Relaxed structures: CuBiW2O8

Biaxial strain was applied to CuBiW2O8 in the (001) plane. Positive strain is tensile. The atoms and the rest of the lattice relaxed, so that the only stress is the imposed one.

CuBiW2O8 (P1), relaxed in r2SCAN:
12
Lattice="5.0098 0.0038 -0.001 -0.2234 -2.3135 -5.7054 -2.3193 5.5898 0.0001" pbc="T T T"
Bi 2.417 3.277 -5.703
O 0.548 1.915 -5.272
O 4.212 -0.375 -4.425
W -0.081 1.12 -3.801
O -1.638 2.321 -3.775
O 1.453 0.448 -2.98
Cu 0.024 4.432 -2.85
O 0.913 2.826 -2.72
O 4.004 0.953 -1.924
W 2.448 2.154 -1.899
O 3.164 3.652 -1.276
O 1.818 1.358 -0.428

CuBiW2O8 (P1), -1% biaxial strain in the (001) plane, relaxed in PBEsol:
12
Lattice="4.9585 -0.0004 -0.0206 -0.196 -2.2692 -5.7842 -2.2999 5.5006 0.0028" pbc="T T T"
Bi 2.413 3.228 -5.799
O 0.552 1.896 -5.339
O 4.165 -0.389 -4.493
W -0.073 1.118 -3.852
O -1.62 2.307 -3.815
O 1.468 0.447 -3.034
Cu 0.031 4.363 -2.896
O 0.895 2.777 -2.761
O 3.983 0.917 -1.981
W 2.436 2.107 -1.943
O 3.156 3.614 -1.323
O 1.811 1.329 -0.456

CuBiW2O8 (P1), -1% biaxial strain in the (001) plane, relaxed in r2SCAN:
{"group": "P-1", "cell": {"a": 4.96, "b": 5.991, "c": 6.212, "alpha": 109.12, "beta": 91.6, "gamma": 112.5}, "sites": [["Bi", "1a", 0, 0, 0], ["Cu", "1f", 0.5, 0, 0.5], ["O", "2i", 0.0026, 0.7481, 0.2245], ["O", "2i", 0.0318, 0.6924, 0.6604], ["O", "2i", 0.463, 0.2982, 0.5238], ["O", "2i", 0.4941, 0.7245, 0.9224], ["W", "2i", 0.2432, 0.478, 0.6673]]}

CuBiW2O8 (P1), -0.5% biaxial strain in the (001) plane, relaxed in PBEsol:
12
Lattice="4.9836 -0.0003 -0.0105 -0.2091 -2.284 -5.7504 -2.3115 5.5283 0.0014" pbc="T T T"
Bi 2.413 3.241 -5.756
O 0.549 1.903 -5.309
O 4.19 -0.389 -4.457
W -0.077 1.119 -3.826
O -1.633 2.306 -3.799
O 1.466 0.445 -3.008
Cu 0.025 4.383 -2.875
O 0.897 2.792 -2.744
O 3.996 0.931 -1.954
W 2.44 2.119 -1.927
O 3.156 3.626 -1.307
O 1.814 1.335 -0.444

CuBiW2O8 (P1), -0.5% biaxial strain in the (001) plane, relaxed in r2SCAN:
{"group": "P-1", "cell": {"a": 4.985, "b": 6.021, "c": 6.186, "alpha": 109.28, "beta": 91.84, "gamma": 112.5}, "sites": [["Bi", "1a", 0, 0, 0], ["Cu", "1f", 0.5, 0, 0.5], ["O", "2i", 0.0003, 0.2529, 0.7757], ["O", "2i", 0.0319, 0.6911, 0.6614], ["O", "2i", 0.462, 0.2975, 0.5232], ["O", "2i", 0.4953, 0.725, 0.9234], ["W", "2i", 0.2438, 0.4774, 0.667]]}

CuBiW2O8 (P1), +0.5% biaxial strain in the (001) plane, relaxed in PBEsol:
12
Lattice="5.0337 -0.0002 0.0107 -0.2362 -2.3139 -5.6843 -2.3348 5.5839 -0.0016" pbc="T T T"
Bi 2.412 3.267 -5.672
O 0.542 1.917 -5.25
O 4.239 -0.388 -4.386
W -0.085 1.12 -3.774
O -1.66 2.304 -3.77
O 1.461 0.44 -2.958
Cu 0.012 4.423 -2.833
O 0.9 2.823 -2.71
O 4.021 0.959 -1.9
W 2.446 2.143 -1.895
O 3.157 3.651 -1.273
O 1.82 1.347 -0.418

CuBiW2O8 (P1), +0.5% biaxial strain in the (001) plane, relaxed in r2SCAN:
{"group": "P-1", "cell": {"a": 5.035, "b": 6.082, "c": 6.137, "alpha": 109.6, "beta": 92.33, "gamma": 112.5}, "sites": [["Bi", "1a", 0, 0, 0], ["Cu", "1f", 0.5, 0, 0.5], ["O", "2i", 0.0057, 0.2549, 0.7761], ["O", "2i", 0.0319, 0.6886, 0.6633], ["O", "2i", 0.4596, 0.2961, 0.5223], ["O", "2i", 0.4976, 0.726, 0.9253], ["W", "2i", 0.2446, 0.4759, 0.6663]]}

CuBiW2O8 (P1), +1% biaxial strain in the (001) plane, relaxed in PBEsol:
12
Lattice="5.0588 -0.0002 0.0219 -0.2501 -2.329 -5.6522 -2.3465 5.6116 -0.003" pbc="T T T"
Bi 2.411 3.279 -5.63
O 0.538 1.923 -5.221
O 4.262 -0.387 -4.351
O -1.674 2.303 -3.755
W -0.09 1.12 -3.748
O 1.458 0.438 -2.935
Cu 0.006 4.443 -2.814
O 0.903 2.838 -2.692
O 4.034 0.973 -1.872
W 2.45 2.156 -1.879
O 3.158 3.663 -1.256
O 1.823 1.353 -0.406

CuBiW2O8 (P1), +1% biaxial strain in the (001) plane, relaxed in r2SCAN:
12
Lattice="5.0598 0.0037 0.0208 -0.2508 -2.3449 -5.6402 -2.3427 5.6454 -0.0016" pbc="T T T"
Bi 2.415 3.301 -5.618
O 0.539 1.928 -5.213
O 4.256 -0.375 -4.355
W -0.091 1.118 -3.749
O -1.665 2.32 -3.745
O 1.445 0.442 -2.931
Cu 0.011 4.472 -2.809
O 0.919 2.855 -2.684
O 4.03 0.978 -1.87
W 2.456 2.179 -1.866
O 3.168 3.677 -1.239
O 1.826 1.37 -0.402

CuBiW2O8 (P1), +1% biaxial strain in the (001) plane, other dimensions held, relaxed in PBEsol:
12
Lattice="5.0589 -0.0001 0 -0.2249 -2.3221 -5.7172 -2.3462 5.6119 -0.0001" pbc="T T T"
Bi 2.437 3.287 -5.714
O 0.557 1.946 -5.256
O -0.768 -0.375 -4.43
W -0.077 1.134 -3.79
O -1.666 2.311 -3.787
O 1.474 0.442 -2.988
Cu 0.02 4.448 -2.856
O 0.912 2.841 -2.723
O 4.052 0.973 -1.923
W 2.463 2.15 -1.921
O 3.154 3.658 -1.28
O 1.829 1.337 -0.455

CuBiW2O8 (P1), +1% biaxial strain in the (001) plane, other dimensions held, relaxed in r2SCAN:
{"group": "P-1", "cell": {"a": 5.06, "b": 6.112, "c": 6.169, "alpha": 109.62, "beta": 92.1, "gamma": 112.49}, "sites": [["Bi", "1a", 0, 0, 0], ["Cu", "1f", 0.5, 0, 0.5], ["O", "2i", 0.0107, 0.2574, 0.7774], ["O", "2i", 0.0302, 0.6872, 0.6629], ["O", "2i", 0.4594, 0.2962, 0.5235], ["O", "2i", 0.4979, 0.7265, 0.9205], ["W", "2i", 0.2449, 0.4764, 0.6652]]}
